Relaxed structures: Fe2Co3Pt3

Shear strain was applied to Fe2Co3Pt3 between [001] and [100]. The strain is the decrease of the right angle between them, in hundredths of a radian. Only the atoms relaxed in the strained cells.

Fe2Co3Pt3 (P-4m2), +1.5% shear strain between [001] and [100], spin-polarized, relaxed in PBEsol:
{"group": "Pm", "cell": {"a": 3.693, "b": 3.693, "c": 7.379, "beta": 90.86}, "sites": [["Co", "1a", 0.4999, 0, 0.7601], ["Co", "1b", 0.5032, 0.5, 0], ["Co", "1b", 0.9995, 0.5, 0.2398], ["Fe", "1a", 0.0001, 0, 0.5001], ["Fe", "1a", 0.9982, 0, 0], ["Pt", "1a", 0.5005, 0, 0.239], ["Pt", "1b", 0.0008, 0.5, 0.761], ["Pt", "1b", 0.4978, 0.5, 0.5]]}

Fe2Co3Pt3 (P-4m2), +3% shear strain between [001] and [100], spin-polarized, relaxed in PBEsol:
{"group": "Pm", "cell": {"a": 3.694, "b": 3.693, "c": 7.38, "beta": 91.72}, "sites": [["Co", "1a", 0.4999, 0, 0.76], ["Co", "1b", 0.5064, 0.5, 0.9999], ["Co", "1b", 0.999, 0.5, 0.2397], ["Fe", "1a", 0.0001, 0, 0.5002], ["Fe", "1a", 0.9963, 0, 0.0001], ["Pt", "1a", 0.501, 0, 0.239], ["Pt", "1b", 0.0016, 0.5, 0.7611], ["Pt", "1b", 0.4956, 0.5, 0.5001]]}

Fe2Co3Pt3 (P-4m2), +4.5% shear strain between [001] and [100], spin-polarized, relaxed in PBEsol:
{"group": "Pm", "cell": {"a": 3.694, "b": 3.693, "c": 7.381, "beta": 92.58}, "sites": [["Co", "1a", 0.4999, 0, 0.7598], ["Co", "1b", 0.5096, 0.5, 0.9997], ["Co", "1b", 0.9987, 0.5, 0.2394], ["Fe", "1a", 0.0001, 0, 0.5006], ["Fe", "1a", 0.9945, 0, 0.0001], ["Pt", "1a", 0.5017, 0, 0.239], ["Pt", "1b", 0.0023, 0.5, 0.7612], ["Pt", "1b", 0.4933, 0.5, 0.5001]]}
